Hexagonal Tm5Mn6Co13C6 from first principles

The starting structure is that of Pr5Co19B6 (P6/mmm), with Pr replaced by Tm, the Co on one of its sites replaced by Mn, and B replaced by C.

Method
VASP relaxed the atoms and the lattice in PBE, with PBE PAW potentials (C, Mn_pv, Co, Tm_3), a 520 eV cutoff, Gaussian smearing of 0.1 eV and 6×6×2 k-points along the computed cell's own vectors. The spins are collinear and spin–orbit coupling is left out, so no moment has an orbital part. An atom's moment is the part within a sphere round it, so the atoms' moments needn't add up to the cell's. In a test, such moments on V to Ni lay typically 0.2 to 0.4 μB from measured ordered moments.

Computing times, on virtual CPUs of a shared server
Method | k-points | Work | Runs | Total CPU time
PBE (VASP) | 6×6×2 | 1 cell of 30 atoms, relaxed | 3 | 6.6 h
A total includes any relaxation, mostly from another method's geometry, and further runs for band edges, spin states, other properties or references, whose cells and meshes can differ.

The 4f electrons of Tm are frozen in the core, as in Tm³⁺, so no computed moment includes theirs. By Hund's rules the free ion has 7 μB, from spin and orbit together, and a crystal's field can lower that. The PBE formation energy is against the pure elements, each relaxed by the same method, and has no fitted corrections. In a test on known compounds, such values lay typically 0.05 eV per atom from measured enthalpies, and over 0.18 in one case of ten. It doesn't show whether the crystal is stable against other compounds.

Structure
The crystal is hexagonal (P6/mmm). Its 30-atom cell in JSON:
{"lattice_angstrom": [[5.0108, 0.0, 0.0], [-2.5054, 4.3395, 0.0], [0.0, 0.0, 16.3044]], "species": ["C", "C", "C", "C", "C", "C", "Mn", "Mn", "Mn", "Mn", "Mn", "Mn", "Co", "Co", "Co", "Co", "Co", "Co", "Co", "Co", "Co", "Co", "Co", "Co", "Co", "Tm", "Tm", "Tm", "Tm", "Tm"], "fractional": [[0.6667, 0.3333, 0.5], [0.3333, 0.6667, 0.5], [0.6667, 0.3333, 0.0881], [0.3333, 0.6667, 0.0881], [0.3333, 0.6667, 0.9119], [0.6667, 0.3333, 0.9119], [0.0, 0.5, 0.1724], [0.5, 0.0, 0.1724], [0.5, 0.5, 0.1724], [0.0, 0.5, 0.8276], [0.5, 0.0, 0.8276], [0.5, 0.5, 0.8276], [0.0, 0.5, 0.4197], [0.5, 0.0, 0.4197], [0.5, 0.5, 0.4197], [0.0, 0.5, 0.5803], [0.5, 0.0, 0.5803], [0.5, 0.5, 0.5803], [0.6667, 0.3333, 0.295], [0.3333, 0.6667, 0.295], [0.3333, 0.6667, 0.705], [0.6667, 0.3333, 0.705], [0.0, 0.5, 0.0], [0.5, 0.0, 0.0], [0.5, 0.5, 0.0], [0.0, 0.0, 0.5], [0.0, 0.0, 0.2957], [0.0, 0.0, 0.7043], [0.0, 0.0, 0.0894], [0.0, 0.0, 0.9106]]}

Spin moments in μB, without the 4f electrons of Tm, in the same order of atoms:
PBE: −0.01 −0.01 −0.05 −0.05 −0.05 −0.05 1.79 1.79 1.79 1.79 1.79 1.79 0.41 0.41 0.41 0.41 0.41 0.41 1.54 1.54 1.54 1.54 0.21 0.21 0.21 −0.11 −0.23 −0.23 −0.14 −0.14

Results
Net spin moment of the 30-atom cell, without the 4f electrons of Tm: PBE gives 18.94 μB
Formation energy: PBE gives −0.141 eV/atom
Volume: PBE gives 11.82 Å³ per atom

In PBE the state given has parallel spins, and no gap or one of under 0.1 eV. Its spins started with sizes of 4 μB on Mn and 2.5 μB on Co. The crystal was relaxed from a start with parallel spins. No other order was tried, so the true one is left open. The relaxation kept the symmetry of the atoms and their starting spins. Any distortions of under 0.02 Å were then averaged out.